Relaxed structures: Pt2AgGa

Superlattices of Pt2AgGa and Pt2AgIn were built with (001) interfaces. Each has n planes of Ga and then n of In, and n was varied. Each stands free: its atoms and lattice relaxed, so the two kinds of layer share one in-plane lattice. The two pure crystals are given unstrained, in the same structure.

Pt2AgGa (P4/mmm), relaxed in PBEsol (VASP):
{"group": "P4/mmm", "cell": {"a": 2.878, "c": 7.28}, "sites": [["Ag", "1c", 0.5, 0.5, 0], ["Ga", "1d", 0.5, 0.5, 0.5], ["Pt", "2g", 0, 0, 0.2779]]}

Pt4Ag2InGa (P4/mmm), 1 + 1 superlattice, relaxed in PBEsol (VASP):
{"group": "P4/mmm", "cell": {"a": 2.92, "c": 14.78}, "sites": [["Ag", "2h", 0.5, 0.5, 0.2589], ["Ga", "1d", 0.5, 0.5, 0.5], ["In", "1c", 0.5, 0.5, 0], ["Pt", "2g", 0, 0, 0.1269], ["Pt", "2g", 0, 0, 0.3931]]}

Pt4Ag2InGa (P4/mmm), 2 + 2 superlattice, relaxed in r2SCAN (VASP):
{"group": "P4/mmm", "cell": {"a": 2.944, "c": 29.794}, "sites": [["Ag", "1c", 0.5, 0.5, 0], ["Ag", "1d", 0.5, 0.5, 0.5], ["Ag", "2h", 0.5, 0.5, 0.2587], ["Ga", "2h", 0.5, 0.5, 0.3792], ["In", "2h", 0.5, 0.5, 0.1292], ["Pt", "2g", 0, 0, 0.0664], ["Pt", "2g", 0, 0, 0.1921], ["Pt", "2g", 0, 0, 0.3265], ["Pt", "2g", 0, 0, 0.4319]]}

Pt4Ag2InGa (P4/mmm), 2 + 2 superlattice, relaxed in PBEsol (VASP):
{"group": "P4/mmm", "cell": {"a": 2.92, "c": 29.571}, "sites": [["Ag", "1c", 0.5, 0.5, 0], ["Ag", "1d", 0.5, 0.5, 0.5], ["Ag", "2h", 0.5, 0.5, 0.2586], ["Ga", "2h", 0.5, 0.5, 0.3792], ["In", "2h", 0.5, 0.5, 0.1292], ["Pt", "2g", 0, 0, 0.0658], ["Pt", "2g", 0, 0, 0.1926], ["Pt", "2g", 0, 0, 0.3257], ["Pt", "2g", 0, 0, 0.4327]]}

Pt2AgIn (P4/mmm), relaxed in r2SCAN (VASP):
{"group": "P4/mmm", "cell": {"a": 2.988, "c": 7.56}, "sites": [["Ag", "1c", 0.5, 0.5, 0], ["In", "1d", 0.5, 0.5, 0.5], ["Pt", "2g", 0, 0, 0.2568]]}

Pt2AgIn (P4/mmm), relaxed in PBEsol (VASP):
{"group": "P4/mmm", "cell": {"a": 2.963, "c": 7.49}, "sites": [["Ag", "1c", 0.5, 0.5, 0], ["In", "1d", 0.5, 0.5, 0.5], ["Pt", "2g", 0, 0, 0.2542]]}
